Relaxed structures: Cu2AlGaS4

Biaxial strain was applied to Cu2AlGaS4 in the (001) plane. Positive strain is tensile. The atoms and the rest of the lattice relaxed, so that the only stress is the imposed one.

Cu2AlGaS4 (I-4), relaxed in r2SCAN+D4:
{"group": "I-4", "cell": {"a": 5.285, "c": 10.453}, "sites": [["Al", "2b", 0, 0, 0.5], ["Cu", "2a", 0, 0, 0], ["Cu", "2d", 0, 0.5, 0.75], ["Ga", "2c", 0, 0.5, 0.25], ["S", "8g", 0.2473, 0.248, 0.376]]}

Cu2AlGaS4 (I-4), -1% biaxial strain in the (001) plane, relaxed in PBE:
{"group": "I-4", "cell": {"a": 5.3, "c": 10.714}, "sites": [["Al", "2b", 0, 0, 0.5], ["Cu", "2a", 0, 0, 0], ["Cu", "2d", 0, 0.5, 0.75], ["Ga", "2c", 0, 0.5, 0.25], ["S", "8g", 0.2472, 0.7515, 0.6237]]}

Cu2AlGaS4 (I-4), -2% biaxial strain in the (001) plane, relaxed in PBE:
{"group": "I-4", "cell": {"a": 5.247, "c": 10.837}, "sites": [["Al", "2b", 0, 0, 0.5], ["Cu", "2a", 0, 0, 0], ["Cu", "2d", 0, 0.5, 0.75], ["Ga", "2c", 0, 0.5, 0.25], ["S", "8g", 0.2472, 0.7508, 0.6237]]}

Cu2AlGaS4 (I-4), -3% biaxial strain in the (001) plane, relaxed in PBE:
{"group": "I-4", "cell": {"a": 5.193, "c": 10.959}, "sites": [["Al", "2b", 0, 0, 0.5], ["Cu", "2a", 0, 0, 0], ["Cu", "2d", 0, 0.5, 0.75], ["Ga", "2c", 0, 0.5, 0.25], ["S", "8g", 0.2472, 0.7502, 0.6238]]}

Cu2AlGaS4 (I-4), -3% biaxial strain in the (001) plane, relaxed in r2SCAN+D4:
{"group": "I-4", "cell": {"a": 5.126, "c": 10.829}, "sites": [["Al", "2b", 0, 0, 0.5], ["Cu", "2a", 0, 0, 0], ["Cu", "2d", 0, 0.5, 0.75], ["Ga", "2c", 0, 0.5, 0.25], ["S", "8g", 0.2479, 0.7507, 0.6241]]}

Cu2AlGaS4 (I-4), -3% biaxial strain in the (001) plane, other dimensions held, relaxed in PBE:
{"group": "I-4", "cell": {"a": 5.193, "c": 10.592}, "sites": [["Al", "2b", 0, 0, 0.5], ["Cu", "2a", 0, 0, 0], ["Cu", "2d", 0, 0.5, 0.75], ["Ga", "2c", 0, 0.5, 0.25], ["S", "8g", 0.2474, 0.7496, 0.6238]]}
